Relaxed structures: CaMn2Sb2

One point defect at a time was put into strained CaMn2Sb2: Sb vacancy; Ca-on-Sb antisite. The perfect cell has 30 atoms. Its lattice was held, and the atoms relaxed.

CaMn2Sb2 (P-3m1), under -2.4% of biaxial strain in the (0001) plane (on the ordered crystal's own axes), spin-polarized, relaxed in PBEsol (VASP):
{"group": "P-3m1", "cell": {"a": 4.251, "c": 7.532}, "sites": [["Ca", "1a", 0, 0, 0], ["Mn", "2d", "1/3", "2/3", 0.6014], ["Sb", "2d", "1/3", "2/3", 0.2587]]}

A neutral Sb vacancy in CaMn2Sb2 (P-3m1), under -2.4% of biaxial strain in the (0001) plane (on the ordered crystal's own axes), 30-atom cell, spin-polarized, relaxed in PBEsol (VASP):
{"group": "P31m", "cell": {"a": 7.363, "c": 15.065}, "sites": [["Ca", "3c", 0, 0.6634, 0.9978], ["Ca", "3c", 0, 0.6722, 0.5061], ["Mn", "1a", 0, 0, 0.302], ["Mn", "1a", 0, 0, 0.7857], ["Mn", "2b", "1/3", "2/3", 0.3022], ["Mn", "2b", "1/3", "2/3", 0.8057], ["Mn", "3c", 0, 0.2709, 0.69], ["Mn", "3c", 0, 0.3326, 0.2015], ["Sb", "1a", 0, 0, 0.1295], ["Sb", "2b", "1/3", "2/3", 0.1304], ["Sb", "2b", "1/3", "2/3", 0.6351], ["Sb", "3c", 0, 0.3249, 0.8666], ["Sb", "3c", 0, 0.3345, 0.3736]]}

A neutral Ca-on-Sb antisite in CaMn2Sb2 (P-3m1), under -2.4% of biaxial strain in the (0001) plane (on the ordered crystal's own axes), 30-atom cell, spin-polarized, relaxed in PBEsol (VASP):
{"group": "P31m", "cell": {"a": 7.363, "c": 15.065}, "sites": [["Ca", "1a", 0, 0, 0.5607], ["Ca", "3c", 0, 0.5894, 0.5023], ["Ca", "3c", 0, 0.6474, 0.0008], ["Mn", "1a", 0, 0, 0.2834], ["Mn", "1a", 0, 0, 0.7681], ["Mn", "2b", "1/3", "2/3", 0.3133], ["Mn", "2b", "1/3", "2/3", 0.8152], ["Mn", "3c", 0, 0.3004, 0.6986], ["Mn", "3c", 0, 0.3194, 0.2018], ["Sb", "1a", 0, 0, 0.1156], ["Sb", "2b", "1/3", "2/3", 0.1399], ["Sb", "2b", "1/3", "2/3", 0.6444], ["Sb", "3c", 0, 0.2978, 0.3748], ["Sb", "3c", 0, 0.3113, 0.8706]]}
